Orthorhombic Na3Mn2O4 from first principles

The starting structure is that of K3Fe2O4 (Fddd), with Fe replaced by Mn, and K replaced by Na.

Method
VASP relaxed the atoms and the lattice in PBE+U, with PBE PAW potentials (O, Na_pv, Mn_pv), a 520 eV cutoff, Gaussian smearing of 0.05 eV, U = 3.9 eV on Mn d and 5×5×5 k-points along the computed cell's own vectors. r2SCAN was run once at that geometry, with no U, from the same starting spins. The spins are collinear and spin–orbit coupling is left out, so no moment has an orbital part. An atom's moment is the part within a sphere round it, so the atoms' moments needn't add up to the cell's. In a test, such moments on V to Ni lay typically 0.2 to 0.4 μB from measured ordered moments. In a test, a search of spin orders like the one below ended with antiparallel spins for three in four known antiferromagnets, and with parallel ones for seven in eight ferromagnets.

Computing times, on virtual CPUs of a shared Intel Xeon server
Method | k-points | Work | Runs | Total CPU time
PBE+U (VASP) | 5×5×5 | 1 cell of 18 atoms, relaxed | 6 | 2.2 h
r2SCAN (VASP) | 5×5×5 | 1 cell of 18 atoms, fixed geometry | 1 | 42 min
A total includes any relaxation, mostly from another method's geometry, and further runs for band edges, spin states, other properties or references, whose cells and meshes can differ.

A machine-learned potential finds that the relaxed structure, once disturbed, distorts and gains about 21 meV per atom or more. In a metal, r2SCAN tends to overstate moments. The PBE+U formation energy is against the pure elements, each relaxed by the same method but with no U on Mn. It includes the fitted corrections of Wang et al. (2021) that the Materials Project uses: −0.687 eV for each O and −1.668 eV for each Mn. In a test on known compounds, such values lay typically 0.05 eV per atom from measured enthalpies, and over 0.18 in one case of ten. It doesn't show whether the crystal is stable against other compounds.

Results
Property | Method and value
Net spin moment of the 18-atom cell | PBE+U gives 18.00 μB, r2SCAN gives 18.00 μB
Formation energy | PBE+U gives −1.769 eV/atom
Volume | PBE+U gives 14.53 Å³ per atom

In PBE+U the state given has parallel spins, and no gap or one of under 0.1 eV. Its spins started with sizes of 5 μB on Mn. The crystal was first relaxed from a start with parallel spins, and two other patterns of signs were then tried at that geometry. The first state is the one given. The nearest other had antiparallel spins that cancel, and lay 96 meV per atom of Mn above it. An order that wasn't tried may lie lower. The relaxation kept the symmetry of the atoms and their starting spins. Any distortions of under 0.02 Å were then averaged out.

Structure
The crystal is orthorhombic, Fddd (No. 70, origin choice 1), with a = 5.923 Å, b = 11.256 Å, c = 15.688 Å. These and the sites are of the conventional cell, and the computed one has 18 atoms.

Element | Site | Position | Spin moment in PBE+U (μB) | Spin moment in r2SCAN (μB)
O | 16c | 0.1250, 0.1250, 0.1250 | 0.01 | 0.09
O | 16f | 0, 0.3423, 0 | −0.02 | 0.06
Na | 16g | 0, 0, 0.3988 | 0.00 | 0.00
Na | 8a | 0, 0, 0 | 0.00 | 0.00
Mn | 16g | 0, 0, 0.1986 | 4.25 | 4.08